Relaxed structures: Al6NP4As

In Al6NP4As, one P atom in 8 (site 4 of 4) was replaced by Si, Sb or Te. All runs used one cell of 24 atoms, in which the atoms and the lattice relaxed.

Al6NP4As (Pm), relaxed in SG4 (VASP):
{"group": "Pm", "cell": {"a": 6.473, "b": 3.755, "c": 9.197, "beta": 90.6}, "sites": [["Al", "1a", 0.3383, 0, 0.6776], ["Al", "1a", 0.6565, 0, 0.2883], ["Al", "1a", 0.9582, 0, 0.0145], ["Al", "1b", 0.1733, 0.5, 0.3324], ["Al", "1b", 0.5385, 0.5, 0.0213], ["Al", "1b", 0.8293, 0.5, 0.6624], ["As", "1b", 0.8205, 0.5, 0.3994], ["N", "1a", 0.6683, 0, 0.0799], ["P", "1a", 0.3446, 0, 0.4198], ["P", "1a", 0.9952, 0, 0.756], ["P", "1b", 0.1693, 0.5, 0.08], ["P", "1b", 0.5081, 0.5, 0.7683]]}

Si substituting for P (site 4 of 4) in Al6NP4As (Pm), 1 in 8, relaxed in r2SCAN (our DFT code):
24
Lattice="-6.4993 3.7702 0.0162 6.4993 3.7702 -0.0162 0.0224 -3.7702 -9.3479" pbc="T T T"
Si -3.29 1.885 -7.208
P 3.223 1.885 -7.192
P 0.057 0.008 -7.074
P 0.057 3.762 -7.074
Al -2.17 -0.025 -6.258
Al 4.33 0.025 -6.274
Al 1.134 1.885 -6.184
Al -5.422 1.885 -6.14
P -2.214 -0.004 -3.876
P -2.214 3.774 -3.876
As 1.182 1.885 -3.751
As -5.354 1.885 -3.746
Al -1.098 1.885 -3.092
Al 5.383 1.885 -3.081
Al -4.288 3.75 -2.711
Al 2.212 3.79 -2.727
P -1.073 1.885 -0.761
N -4.364 3.715 -0.795
N 2.135 3.825 -0.811
P -1.083 5.655 -0.753
Al 3.004 1.885 -0.241
Al 3.013 5.655 -0.215
Al -6.227 3.762 -0.121
Al 0.273 3.778 -0.138

Si substituting for P (site 4 of 4) in Al6NP4As (Pm), 1 in 8, relaxed in PBEsol (our DFT code):
24
Lattice="-6.477 3.7641 0.0249 6.477 3.7641 -0.0249 0.0347 -3.7641 -9.3422" pbc="T T T"
Si -3.274 1.882 -7.212
P 3.221 1.882 -7.203
P 0.066 0.008 -7.073
P 0.066 3.757 -7.073
Al -2.157 -0.024 -6.259
Al 4.319 0.024 -6.284
Al 1.142 1.882 -6.18
Al -5.392 1.882 -6.124
P -2.204 -0.002 -3.881
P -2.204 3.766 -3.881
As -5.333 1.882 -3.73
As 1.194 1.882 -3.746
Al -1.088 1.882 -3.087
Al 5.36 1.882 -3.075
Al -4.26 3.741 -2.696
Al 2.217 3.788 -2.72
P -1.071 1.882 -0.753
N -4.339 3.71 -0.78
N 2.138 3.818 -0.805
P -1.087 5.646 -0.735
Al 2.971 1.882 -0.259
Al 2.997 5.646 -0.226
Al -6.2 3.757 -0.113
Al 0.277 3.771 -0.138

Si substituting for P (site 4 of 4) in Al6NP4As (Pm), 1 in 8, relaxed in SG4 (VASP):
24
Lattice="-6.4493 3.7505 0.029 6.4493 3.7505 -0.029 0.0406 -3.7505 -9.3263" pbc="T T T"
Si -3.262 1.875 -7.21
P 3.215 1.875 -7.199
P 0.067 0.012 -7.066
P 0.067 3.739 -7.066
Al 4.301 0.022 -6.273
Al -2.148 -0.022 -6.244
Al 1.146 1.875 -6.169
Al -5.375 1.875 -6.112
P -2.192 -0.003 -3.876
P -2.192 3.753 -3.876
As -5.303 1.875 -3.722
As 1.197 1.875 -3.739
Al -1.082 1.875 -3.075
Al 5.339 1.875 -3.065
Al -4.231 3.726 -2.679
Al 2.219 3.775 -2.708
N -4.314 3.697 -0.771
N 2.135 3.804 -0.8
P -1.068 1.875 -0.745
P -1.088 5.626 -0.724
Al 2.945 1.875 -0.275
Al 2.979 5.626 -0.232
Al -6.168 3.743 -0.111
Al 0.281 3.758 -0.14

Sb substituting for P (site 4 of 4) in Al6NP4As (Pm), 1 in 8, relaxed in r2SCAN (our DFT code):
24
Lattice="-6.5804 3.8179 0.0178 6.5804 3.8179 -0.0178 0.0252 -3.8179 -9.333" pbc="T T T"
P 3.248 1.909 -7.172
P 0.06 0.004 -7.052
Sb -3.304 1.909 -7.14
P 0.06 3.814 -7.052
Al 4.45 0.134 -6.25
Al -2.13 -0.134 -6.232
Al 1.134 1.909 -6.186
Al 0.995 -1.909 -6.128
P -2.233 -0.021 -3.845
P -2.233 3.839 -3.845
As -5.431 1.909 -3.714
As 1.181 1.909 -3.75
Al -1.12 1.909 -3.106
Al -1.117 5.727 -3.038
Al 2.229 3.833 -2.752
Al -4.351 3.803 -2.735
P -1.089 1.909 -0.768
N -4.428 3.793 -0.81
N 2.153 3.843 -0.828
P -1.081 5.727 -0.734
Al 3.038 1.909 -0.35
Al 3.069 5.727 -0.213
Al -6.308 3.822 -0.122
Al 0.273 3.814 -0.139

Sb substituting for P (site 4 of 4) in Al6NP4As (Pm), 1 in 8, relaxed in PBEsol (our DFT code):
24
Lattice="-6.5552 3.8132 0.0272 6.5552 3.8132 -0.0272 0.0384 -3.8132 -9.3232" pbc="T T T"
P 3.241 1.907 -7.185
P 0.072 0.006 -7.052
Sb -3.278 1.907 -7.139
P 0.072 3.807 -7.052
Al 4.442 0.143 -6.252
Al -2.114 -0.143 -6.225
Al 1.141 1.907 -6.176
Al 0.996 -1.907 -6.12
P -2.22 -0.019 -3.843
P -2.22 3.832 -3.843
As -5.405 1.907 -3.7
As 1.193 1.907 -3.739
Al -1.109 1.907 -3.098
Al -1.115 5.72 -3.021
Al -4.321 3.793 -2.717
Al 2.234 3.833 -2.744
P -1.087 1.907 -0.757
N -4.401 3.778 -0.794
N 2.154 3.848 -0.821
P -1.086 5.72 -0.712
Al 3.007 1.907 -0.371
Al 3.039 5.72 -0.234
Al -6.278 3.817 -0.117
Al 0.277 3.81 -0.144

Sb substituting for P (site 4 of 4) in Al6NP4As (Pm), 1 in 8, relaxed in SG4 (VASP):
24
Lattice="-6.5246 3.8044 0.0346 6.5246 3.8044 -0.0346 0.0489 -3.8044 -9.304" pbc="T T T"
P 3.23 1.902 -7.186
Sb -3.255 1.902 -7.127
P 0.079 0.01 -7.044
P 0.079 3.795 -7.044
Al -2.096 -0.153 -6.206
Al 4.428 0.153 -6.24
Al 1.144 1.902 -6.163
Al 0.986 -1.902 -6.108
P -2.204 -0.019 -3.834
P -2.204 3.823 -3.834
As -5.377 1.902 -3.686
As 1.2 1.902 -3.728
Al -1.099 1.902 -3.085
Al -1.112 5.707 -3.001
Al -4.29 3.781 -2.699
Al 2.235 3.828 -2.733
N -4.374 3.76 -0.783
N 2.15 3.849 -0.818
P -1.082 1.902 -0.748
P -1.085 5.707 -0.697
Al 2.982 1.902 -0.392
Al 3.014 5.707 -0.248
Al -6.242 3.807 -0.114
Al 0.282 3.802 -0.148

Te substituting for P (site 4 of 4) in Al6NP4As (Pm), 1 in 8, relaxed in r2SCAN (our DFT code):
24
Lattice="-6.5626 3.8109 0.0073 6.5626 3.8109 -0.0073 0.01 -3.8109 -9.3369" pbc="T T T"
Te -3.288 1.905 -7.184
P 3.233 1.905 -7.18
P 0.064 0.006 -7.071
P 0.064 3.805 -7.071
Al -2.094 -0.188 -6.199
Al 4.468 0.188 -6.206
Al 1.123 1.905 -6.176
Al 0.943 -1.905 -6.088
P -2.23 -0.012 -3.847
As 1.154 1.905 -3.762
P -2.23 3.823 -3.847
As -5.394 1.905 -3.702
Al -1.125 1.905 -3.08
Al -1.121 5.716 -3.03
Al -4.33 3.829 -2.719
Al 2.232 3.792 -2.727
N -4.42 3.794 -0.798
N 2.143 3.828 -0.805
P -1.103 1.905 -0.748
P -1.087 5.716 -0.717
Al 2.989 1.905 -0.51
Al -6.289 3.807 -0.15
Al 0.274 3.815 -0.158
Al 2.991 5.716 -0.243

Te substituting for P (site 4 of 4) in Al6NP4As (Pm), 1 in 8, relaxed in PBEsol (our DFT code):
24
Lattice="-6.5443 3.8022 0.0112 6.5443 3.8022 -0.0112 0.0156 -3.8022 -9.3253" pbc="T T T"
Te -3.276 1.901 -7.17
P 3.222 1.901 -7.192
P 0.07 0.009 -7.074
P 0.07 3.793 -7.074
Al -2.083 -0.196 -6.194
Al 4.462 0.196 -6.205
Al 1.126 1.901 -6.166
Al 0.936 -1.901 -6.08
P -2.224 -0.01 -3.845
As 1.162 1.901 -3.753
P -2.224 3.812 -3.845
As -5.381 1.901 -3.688
Al -1.119 1.901 -3.071
Al -1.125 5.703 -3.015
Al -4.31 3.815 -2.71
Al 2.234 3.789 -2.721
N -4.396 3.791 -0.788
N 2.149 3.813 -0.799
P -1.105 1.901 -0.737
P -1.093 5.703 -0.697
Al 2.972 1.901 -0.505
Al 2.973 5.703 -0.259
Al -6.267 3.801 -0.153
Al 0.278 3.803 -0.164

Te substituting for P (site 4 of 4) in Al6NP4As (Pm), 1 in 8, relaxed in SG4 (VASP):
24
Lattice="-6.5208 3.7895 0.0152 6.5208 3.7895 -0.0152 0.0213 -3.7895 -9.3011" pbc="T T T"
P 3.212 1.895 -7.186
P 0.074 0.011 -7.064
Te -3.264 1.895 -7.147
P 0.074 3.779 -7.064
Al -2.068 -0.203 -6.178
Al 4.453 0.203 -6.194
Al 1.125 1.895 -6.154
Al 0.925 -1.895 -6.061
P -2.215 -0.01 -3.837
P -2.215 3.799 -3.837
As -5.36 1.895 -3.668
As 1.161 1.895 -3.743
Al -1.117 1.895 -3.06
Al -1.126 5.684 -2.999
Al -4.286 3.804 -2.694
Al 2.235 3.775 -2.709
N -4.372 3.779 -0.778
N 2.149 3.8 -0.793
P -1.104 1.895 -0.73
P -1.092 5.684 -0.684
Al 2.959 1.895 -0.506
Al 2.956 5.684 -0.268
Al -6.238 3.789 -0.154
Al 0.282 3.79 -0.17
